Relaxed structures: RuNiSi2

One point defect at a time was put into RuNiSi2: Si-on-Ni antisite; Ru vacancy. The perfect cell has 32 atoms. Its lattice was held, and the atoms relaxed.

RuNiSi2 (P21), relaxed in r2SCAN:
{"group": "P2_1", "cell": {"a": 4.559, "b": 4.611, "c": 4.565, "beta": 90.06}, "sites": [["Ni", "2a", 0.3991, 0.3539, 0.6436], ["Ru", "2a", 0.1216, 0.1446, 0.1515], ["Si", "2a", 0.0929, 0.6574, 0.3479], ["Si", "2a", 0.4006, 0.8441, 0.8296]]}

A neutral Si-on-Ni antisite in RuNiSi2 (P21), 32-atom cell, relaxed in r2SCAN:
32
Lattice="-4.5618 -4.6107 -4.5578 -4.5618 4.6107 -4.5578 4.5687 4.6107 -4.5607" pbc="T T T"
Si -5.228 2.995 -11.863
Si -3.814 5.321 -10.954
Ni -2.999 3.052 -10.903
Ru -0.625 3.927 -9.713
Si -1.559 1.585 -9.586
Si -6.084 1.52 -9.549
Si -1.551 6.188 -9.539
Si -2.96 3.919 -8.685
Ru -3.841 1.668 -8.61
Si -5.537 -1.638 -7.343
Ni -6.173 0.701 -7.276
Ni -1.642 0.671 -7.298
Si -5.359 2.991 -7.284
Si -0.772 2.97 -7.308
Ni -1.566 5.305 -7.297
Si -3.85 0.857 -6.401
Ni 1.604 2.925 -6.364
Ni -2.932 3.006 -6.407
Si -3.761 5.181 -6.4
Si 0.803 5.317 -6.385
Si -3.092 -1.592 -6.322
Ru -0.807 -0.696 -5.141
Ru -0.674 3.902 -5.117
Ru 3.86 3.908 -5.084
Si -1.558 1.584 -5.018
Si 1.6 3.945 -4.188
Ru -3.811 -2.961 -4.09
Si -2.975 3.912 -4.127
Ru -3.791 1.622 -4.009
Si -2.975 -0.686 -3.944
Ru 0.746 1.681 -3.915
Ni -1.552 0.689 -2.7

A neutral Si-on-Ni antisite in RuNiSi2 (P21), 32-atom cell, relaxed in LDA:
32
Lattice="-4.5273 -4.5702 -4.5267 -4.5273 4.5702 -4.5267 4.5313 4.5702 -4.5267" pbc="T T T"
Si -5.193 2.965 -11.78
Si -3.788 5.278 -10.881
Ni -2.983 3.026 -10.829
Ru -0.635 3.895 -9.636
Si -6.032 1.503 -9.481
Si -1.544 1.574 -9.518
Si -1.544 6.135 -9.466
Si -2.946 3.885 -8.627
Ru -3.81 1.651 -8.55
Si -5.494 -1.614 -7.29
Ni -1.61 0.678 -7.251
Si -0.767 2.951 -7.259
Ni -6.124 0.7 -7.222
Si -5.318 2.968 -7.232
Ni -1.554 5.256 -7.243
Si -3.813 0.841 -6.359
Ni -2.913 2.979 -6.364
Si -3.744 5.128 -6.362
Si -3.082 -1.586 -6.268
Ni 1.584 2.9 -6.318
Si 0.791 5.275 -6.34
Ru -0.801 -0.693 -5.105
Ru -0.672 3.862 -5.079
Si -1.546 1.565 -4.987
Ru 3.82 3.871 -5.04
Ru -3.776 -2.934 -4.072
Si -2.954 3.878 -4.104
Si 1.581 3.91 -4.149
Ru -3.758 1.605 -3.986
Si -2.95 -0.676 -3.912
Ru 0.737 1.661 -3.894
Ni -1.535 0.687 -2.679

A neutral Ru vacancy in RuNiSi2 (P21), 32-atom cell, relaxed in r2SCAN:
31
Lattice="-4.5618 -4.6107 -4.5578 -4.5618 4.6107 -4.5578 4.5687 4.6107 -4.5607" pbc="T T T"
Si -5.341 3.034 -11.849
Ni -2.928 2.972 -10.946
Si -3.748 5.34 -10.943
Ru -0.674 3.927 -9.68
Si -1.551 6.181 -9.569
Si -6.15 1.555 -9.548
Si -1.591 1.591 -9.529
Si -2.992 3.882 -8.711
Ru -3.901 1.647 -8.58
Ni -1.725 5.3 -7.361
Si -5.228 -1.703 -7.327
Ni -6.157 0.655 -7.304
Ni -1.649 0.679 -7.31
Si -0.756 3.022 -7.26
Si -5.329 3.055 -7.291
Ni -2.954 -1.705 -6.415
Si -3.787 0.752 -6.375
Ni -2.939 3.021 -6.397
Si 0.79 5.307 -6.378
Ni 1.64 2.929 -6.281
Ru -0.651 -0.594 -5.109
Ru -0.666 3.902 -5.068
Ru 3.879 3.966 -5.099
Si -1.565 1.618 -4.941
Si -2.96 -0.717 -4.123
Si -2.99 3.895 -4.115
Si 1.537 3.852 -4.07
Ru -3.859 -2.949 -3.995
Ru -3.873 1.625 -3.991
Ni -1.569 0.69 -2.761
Si 0.67 0.796 -1.928

A neutral Ru vacancy in RuNiSi2 (P21), 32-atom cell, relaxed in LDA:
31
Lattice="-4.5273 -4.5702 -4.5267 -4.5273 4.5702 -4.5267 4.5313 4.5702 -4.5267" pbc="T T T"
Si -5.297 3.009 -11.762
Ni -2.913 2.95 -10.87
Si -3.725 5.3 -10.863
Ru -0.677 3.892 -9.608
Si -6.103 1.541 -9.486
Si -1.582 1.576 -9.459
Si -1.547 6.128 -9.496
Si -2.973 3.852 -8.647
Ru -3.871 1.629 -8.52
Si -5.195 -1.679 -7.272
Ni -6.109 0.648 -7.253
Ni -1.633 0.672 -7.257
Ni -1.707 5.256 -7.306
Si -5.294 3.024 -7.238
Si -0.752 2.999 -7.211
Ni -2.933 -1.688 -6.371
Ni -2.92 2.996 -6.354
Si -3.758 0.745 -6.333
Si 0.786 5.262 -6.334
Ni 1.619 2.905 -6.238
Ru -0.65 -0.594 -5.068
Ru 3.844 3.927 -5.06
Ru -0.664 3.867 -5.032
Si -1.544 1.602 -4.905
Si -2.939 -0.711 -4.098
Si -2.969 3.863 -4.092
Ru -3.828 -2.927 -3.972
Ru -3.839 1.609 -3.967
Si 1.524 3.809 -4.042
Ni -1.555 0.685 -2.74
Si 0.669 0.787 -1.923
